Relaxed structures: Cd2Hg2SeTe3

In Cd2Hg2SeTe3, every Cd atom was replaced by Mg or Zn. Each began in the structure of Cd2Hg2SeTe3, and the atoms and the lattice relaxed within its symmetry.

Mg2Hg2SeTe3 (Pmm2), held on the lattice of Cd2Hg2SeTe3, relaxed in PBE (VASP):
{"group": "Pmm2", "cell": {"a": 4.627, "b": 9.27, "c": 6.517}, "sites": [["Hg", "2h", 0.5, 0.241, 0.5071], ["Mg", "1a", 0, 0, 0.9683], ["Mg", "1b", 0, 0.5, 0.011], ["Se", "1c", 0.5, 0, 0.7627], ["Te", "1d", 0.5, 0.5, 0.76], ["Te", "2g", 0, 0.2412, 0.2419]]}
